Relaxed structures: YRhH6

In YRhH6, one Y atom in 8 was replaced by Sr, La or Hf. All runs used one cell of 64 atoms, in which the atoms and the lattice relaxed.

YRhH6 (R-3m), relaxed in r2SCAN+D3(BJ):
{"group": "R-3m", "cell": {"a": 4.4, "c": 11.541}, "sites": [["H", "18h", 0.02, 0.51, 0.9125], ["Rh", "3b", 0, 0, 0.5], ["Y", "3a", 0, 0, 0]]}

YRhH6 (R-3m), relaxed in HISS:
{"group": "R-3m", "cell": {"a": 4.404, "c": 11.658}, "sites": [["H", "18h", 0.0168, 0.5084, 0.9122], ["Rh", "3b", 0, 0, 0.5], ["Y", "3a", 0, 0, 0]]}

Sr substituting for Y in YRhH6 (R-3m), 1 in 8, relaxed in r2SCAN:
{"group": "R-3m", "cell": {"a": 8.899, "c": 23.408}, "sites": [["H", "18h", 0.0756, 0.1513, 0.6214], ["H", "18h", 0.0804, 0.1609, 0.122], ["H", "18h", 0.0864, 0.1729, 0.2098], ["H", "18h", 0.0867, 0.1733, 0.7094], ["H", "36i", 0.0006, 0.2627, 0.9561], ["H", "36i", 0.0092, 0.2554, 0.4588], ["Rh", "6c", 0, 0, 0.2503], ["Rh", "18h", 0.0085, 0.5043, 0.2485], ["Sr", "3a", 0, 0, 0], ["Y", "3b", 0, 0, 0.5], ["Y", "9d", 0, 0.5, 0.5], ["Y", "9e", 0, 0.5, 0]]}

Sr substituting for Y in YRhH6 (R-3m), 1 in 8, relaxed in PBEsol:
{"group": "R-3m", "cell": {"a": 8.817, "c": 22.877}, "sites": [["H", "18h", 0.0741, 0.1482, 0.6221], ["H", "18h", 0.0784, 0.1567, 0.1224], ["H", "18h", 0.0885, 0.1771, 0.2095], ["H", "18h", 0.0889, 0.1778, 0.7091], ["H", "36i", 0.0056, 0.2642, 0.9562], ["H", "36i", 0.014, 0.2577, 0.4588], ["Rh", "6c", 0, 0, 0.2504], ["Rh", "18h", 0.008, 0.504, 0.2485], ["Sr", "3a", 0, 0, 0], ["Y", "3b", 0, 0, 0.5], ["Y", "9d", 0, 0.5, 0.5], ["Y", "9e", 0, 0.5, 0]]}

Sr substituting for Y in YRhH6 (R-3m), 1 in 8, relaxed in r2SCAN+D3(BJ):
{"group": "R-3m", "cell": {"a": 8.845, "c": 23.236}, "sites": [["H", "18h", 0.0753, 0.1506, 0.6215], ["H", "18h", 0.0799, 0.1597, 0.1222], ["H", "18h", 0.087, 0.174, 0.2098], ["H", "18h", 0.0872, 0.1745, 0.7093], ["H", "36i", 0.0022, 0.2631, 0.9561], ["H", "36i", 0.0104, 0.256, 0.4588], ["Rh", "6c", 0, 0, 0.2504], ["Rh", "18h", 0.0082, 0.5041, 0.2486], ["Sr", "3a", 0, 0, 0], ["Y", "3b", 0, 0, 0.5], ["Y", "9d", 0, 0.5, 0.5], ["Y", "9e", 0, 0.5, 0]]}

La substituting for Y in YRhH6 (R-3m), 1 in 8, relaxed in r2SCAN:
{"group": "R-3m", "cell": {"a": 8.913, "c": 23.308}, "sites": [["H", "18h", 0.0761, 0.1523, 0.6203], ["H", "18h", 0.0789, 0.1578, 0.1215], ["H", "18h", 0.0868, 0.1736, 0.7098], ["H", "18h", 0.0871, 0.1742, 0.2106], ["H", "36i", 0.0051, 0.2624, 0.9559], ["H", "36i", 0.0079, 0.2543, 0.4575], ["La", "3a", 0, 0, 0], ["Rh", "6c", 0, 0, 0.2504], ["Rh", "18h", 0.0043, 0.5022, 0.2492], ["Y", "3b", 0, 0, 0.5], ["Y", "9d", 0, 0.5, 0.5], ["Y", "9e", 0, 0.5, 0]]}

La substituting for Y in YRhH6 (R-3m), 1 in 8, relaxed in PBEsol:
{"group": "R-3m", "cell": {"a": 8.832, "c": 22.753}, "sites": [["H", "18h", 0.074, 0.148, 0.6206], ["H", "18h", 0.0766, 0.1533, 0.1217], ["H", "18h", 0.0891, 0.1782, 0.7095], ["H", "18h", 0.0894, 0.1788, 0.2104], ["H", "36i", 0.0104, 0.2647, 0.9558], ["H", "36i", 0.0127, 0.2565, 0.4575], ["La", "3a", 0, 0, 0], ["Rh", "6c", 0, 0, 0.2504], ["Rh", "18h", 0.0041, 0.5021, 0.2492], ["Y", "3b", 0, 0, 0.5], ["Y", "9d", 0, 0.5, 0.5], ["Y", "9e", 0, 0.5, 0]]}

La substituting for Y in YRhH6 (R-3m), 1 in 8, relaxed in r2SCAN+D3(BJ):
{"group": "R-3m", "cell": {"a": 8.861, "c": 23.125}, "sites": [["H", "18h", 0.0756, 0.1511, 0.6204], ["H", "18h", 0.0783, 0.1566, 0.1216], ["H", "18h", 0.0874, 0.1748, 0.7097], ["H", "18h", 0.0877, 0.1754, 0.2105], ["H", "36i", 0.0065, 0.2631, 0.9558], ["H", "36i", 0.0092, 0.255, 0.4575], ["La", "3a", 0, 0, 0], ["Rh", "6c", 0, 0, 0.2504], ["Rh", "18h", 0.0043, 0.5022, 0.2492], ["Y", "3b", 0, 0, 0.5], ["Y", "9d", 0, 0.5, 0.5], ["Y", "9e", 0, 0.5, 0]]}

La substituting for Y in YRhH6 (R-3m), 1 in 8, relaxed in HSE06:
{"group": "R-3m", "cell": {"a": 8.889, "c": 23.214}, "sites": [["H", "18h", 0.0759, 0.1518, 0.6202], ["H", "18h", 0.0786, 0.1573, 0.1215], ["H", "18h", 0.0871, 0.1743, 0.7099], ["H", "18h", 0.0875, 0.175, 0.2107], ["H", "36i", 0.006, 0.2625, 0.9556], ["H", "36i", 0.0088, 0.2547, 0.4572], ["La", "3a", 0, 0, 0], ["Rh", "6c", 0, 0, 0.2504], ["Rh", "18h", 0.0043, 0.5021, 0.2492], ["Y", "3b", 0, 0, 0.5], ["Y", "9d", 0, 0.5, 0.5], ["Y", "9e", 0, 0.5, 0]]}

La substituting for Y in YRhH6 (R-3m), 1 in 8, relaxed in HISS:
{"group": "R-3m", "cell": {"a": 8.87, "c": 23.361}, "sites": [["H", "18h", 0.0765, 0.1529, 0.6202], ["H", "18h", 0.0791, 0.1582, 0.1214], ["H", "18h", 0.0865, 0.173, 0.7098], ["H", "18h", 0.0869, 0.1738, 0.2107], ["H", "36i", 0.0048, 0.2619, 0.9557], ["H", "36i", 0.0076, 0.2541, 0.4573], ["La", "3a", 0, 0, 0], ["Rh", "6c", 0, 0, 0.2504], ["Rh", "18h", 0.0042, 0.5021, 0.2492], ["Y", "3b", 0, 0, 0.5], ["Y", "9d", 0, 0.5, 0.5], ["Y", "9e", 0, 0.5, 0]]}

Hf substituting for Y in YRhH6 (R-3m), 1 in 8, relaxed in r2SCAN:
{"group": "R-3m", "cell": {"a": 8.759, "c": 23.295}, "sites": [["H", "18h", 0.0787, 0.1573, 0.125], ["H", "18h", 0.0829, 0.1658, 0.6259], ["H", "18h", 0.0889, 0.1779, 0.2106], ["H", "18h", 0.0893, 0.1787, 0.7114], ["H", "36i", 0.0086, 0.2528, 0.4545], ["H", "36i", 0.0149, 0.2396, 0.9576], ["Hf", "3a", 0, 0, 0], ["Rh", "6c", 0, 0, 0.2496], ["Rh", "18h", 0.0077, 0.5038, 0.7486], ["Y", "3b", 0, 0, 0.5], ["Y", "9d", 0, 0.5, 0.5], ["Y", "9e", 0, 0.5, 0]]}

Hf substituting for Y in YRhH6 (R-3m), 1 in 8, relaxed in PBEsol:
{"group": "R-3m", "cell": {"a": 8.689, "c": 22.748}, "sites": [["H", "18h", 0.0762, 0.1523, 0.1251], ["H", "18h", 0.0797, 0.1594, 0.6253], ["H", "18h", 0.0915, 0.1829, 0.2108], ["H", "18h", 0.0917, 0.1835, 0.7113], ["H", "36i", 0.013, 0.2551, 0.4548], ["H", "36i", 0.0192, 0.2434, 0.9578], ["Hf", "3a", 0, 0, 0], ["Rh", "6c", 0, 0, 0.2497], ["Rh", "18h", 0.0073, 0.5036, 0.7486], ["Y", "3b", 0, 0, 0.5], ["Y", "9d", 0, 0.5, 0.5], ["Y", "9e", 0, 0.5, 0]]}

Hf substituting for Y in YRhH6 (R-3m), 1 in 8, relaxed in r2SCAN+D3(BJ):
{"group": "R-3m", "cell": {"a": 8.709, "c": 23.124}, "sites": [["H", "18h", 0.0782, 0.1564, 0.1251], ["H", "18h", 0.0821, 0.1641, 0.6257], ["H", "18h", 0.0895, 0.179, 0.2107], ["H", "18h", 0.0899, 0.1799, 0.7112], ["H", "36i", 0.0097, 0.2533, 0.4546], ["H", "36i", 0.0157, 0.2406, 0.9577], ["Hf", "3a", 0, 0, 0], ["Rh", "6c", 0, 0, 0.2497], ["Rh", "18h", 0.0074, 0.5037, 0.7487], ["Y", "3b", 0, 0, 0.5], ["Y", "9d", 0, 0.5, 0.5], ["Y", "9e", 0, 0.5, 0]]}
